Mg3Ge5CSi3 (P3m1)

Mg3Ge5CSi3 was modelled from Pb3Ge5CSi3 (P3m1; itself made from SiGe by substitution) by replacing Pb by Mg.

rev-vdW-DF2: plane-wave DFT (VASP), gave the structure

Computing times, on virtual CPUs of a shared server
Method | k-points | One run
rev-vdW-DF2 (VASP) | 10×10×2 | 2.8 min on 6 CPUs
One run is the wall time to compute the 12-atom cell from scratch, at fixed geometry with those k-points, plus any analysis of its bands, orbitals and charges, which differs between methods.

A machine-learned potential finds that this structure, once disturbed, distorts and gains at least 107 meV per atom. The density of states is a broadened average over interpolated bands, and can be 20% or more from the value at the Fermi level itself. The formation energy's elemental references include diamond-cubic C.

Trigonal, P3m1 (No. 156), with a = 3.682 Å, c = 22.198 Å
C 1a (0, 0, 0.8768)
Si 1a (0, 0, 0.9560), 1a (0, 0, 0.5165), 1b (1/3, 2/3, 0.6685)
Ge 1b (1/3, 2/3, 0.0147), 1c (2/3, 1/3, 0.2143), 1a (0, 0, 0.4094), 1b (1/3, 2/3, 0.5607), 1c (2/3, 1/3, 0.7211)
Mg 1b (1/3, 2/3, 0.1338), 1c (2/3, 1/3, 0.3313), 1c (2/3, 1/3, 0.8468)

In rev-vdW-DF2 it is unstable against its elements.

Property | rev-vdW-DF2
Formation energy (eV/atom) | 0.267
Volume per atom (Å³) | 21.72
Density of states within 0.4 eV of E_F (states/eV per atom) | 0.34

It has no band gap in rev-vdW-DF2, and the states at the Fermi level are mainly Ge p and C p. Local-orbital vdW-DF2 in the program SIESTA disagrees on the volume per atom, giving 24.51 Å³.